Crystal record: In3Ga2AlP6 (P-4m2)

This crystal was modelled from In3Ga2AlAs6 (P-4m2; itself made from InGaAs2 by substitution) by replacing As by P.

We optimised the atoms and lattice with plane-wave r2SCAN in our DFT code, keeping the symmetry. We then ran the hybrid HSE06 (VASP) on the result.

Computing times, on virtual CPUs of a shared AMD EPYC server
Method | k-points | One run
r2SCAN (our DFT code) | 6×6×2 | 56 s on 1 CPU
TPSS (VASP) | 6×6×2 | not given
HISS (our DFT code) | 3×3×1 | 40 s on 1 CPU
HSE06 (VASP) | 3×3×1 | not given
One run is the wall time to compute the 12-atom cell from scratch, at fixed geometry with those k-points, plus any analysis of its bands, orbitals and charges, which differs between methods.

The formation energy's elemental references include orthorhombic P. For the thermal conductivity, force constants were fitted to randomly displaced supercells, with k-meshes of their own, for the phonons' Boltzmann equation with three-phonon, four-phonon and isotope scattering. The crystal is perfect, ordered and at its 0 K volume, and conduction and scattering by electrons are left out. With r2SCAN or PBEsol, half of about 90 measured crystals came within a fifth and nine in ten within a factor of 2, not counting the softest and most anharmonic, for which no value is given. A random alloy can conduct several times less than an ordered one, and tens of times less if its masses differ widely. A learned potential lacks long-range dipole forces, and is typically 10 to 25% from DFT.

The crystal is tetragonal (P-4m2). Its primitive cell in POSCAR format:
In3Ga2AlP6
1.0
4.0088 0 0
0 4.0088 0
0 0 17.1165
Al Ga P In
1 2 6 3
Direct
0.5 0.5 0
0.5 0.5 0.6667
0.5 0.5 0.3333
0.5 0 0.9242
0 0.5 0.7429
0.5 0 0.2571
0 0.5 0.0758
0.5 0 0.5905
0 0.5 0.4095
0 0 0.8334
0 0 0.1666
0 0 0.5

Method | Band gap (eV) | Formation energy (eV/atom) | Volume per atom (Å³) | Mean lattice thermal conductivity at 300 K (W/(m K))
r2SCAN | 1.60 | −0.463 | 22.92 | 38.7
HSE06 | 2.05 | n/a | n/a | n/a

In r2SCAN the gap is direct; the valence edge is mainly P p; the conduction edge is mainly P s and Ga s. PBEsol in our DFT code disagrees on the formation energy, giving −0.317 eV/atom. Local-orbital LDA in the program CP2K disagrees on the formation energy, giving −0.337 eV/atom. mBEEF in the program VASP has no result, as its relaxation didn't settle in 14 steps.

At 0 K, r2SCAN finds no imaginary vibration at the zone centre.